Relaxed structures: VB2

In VB2, every V atom was replaced by Ti, Nb or Ta. Each began in the structure of VB2, and the atoms and the lattice relaxed within its symmetry.

TiB2 (P6/mmm), held on the lattice of VB2, relaxed in PBEsol (VASP):
{"group": "P6/mmm", "cell": {"a": 2.983, "c": 2.989}, "sites": [["B", "2d", "1/3", "2/3", 0.5], ["Ti", "1a", 0, 0, 0]]}

TiB2 (P6/mmm), held on the lattice of VB2, relaxed in PBE (ABINIT):
{"group": "P6/mmm", "cell": {"a": 2.998, "c": 3.034}, "sites": [["B", "2d", "1/3", "2/3", 0.5], ["Ti", "1a", 0, 0, 0]]}

TiB2 (P6/mmm), held on the lattice of VB2, relaxed in r2SCAN (GPAW):
{"group": "P6/mmm", "cell": {"a": 2.99, "c": 3.027}, "sites": [["B", "2d", "1/3", "2/3", 0.5], ["Ti", "1a", 0, 0, 0]]}
